Relaxed structures: GeSi7

In GeSi7, a fraction x of the Ge atoms was replaced by Sn. Every composition used one cell of 16 atoms with 2 of these sites, and the atoms and the lattice relaxed.

SnGeSi14 (Amm2), relaxed in PBEsol (GPAW):
{"group": "Amm2", "cell": {"a": 7.814, "b": 7.808, "c": 11.025}, "sites": [["Ge", "2a", 0, 0, 0.7494], ["Si", "2b", 0.5, 0, 0.2503], ["Si", "2b", 0.5, 0, 0.7502], ["Si", "4c", 0.2542, 0, 0.876], ["Si", "4c", 0.2673, 0, 0.3815], ["Si", "4d", 0, 0.2392, 0.6139], ["Si", "4e", 0.5, 0.2483, 0.1283], ["Si", "8f", 0.2559, 0.2498, 0.0001], ["Sn", "2a", 0, 0, 0.2504]]}
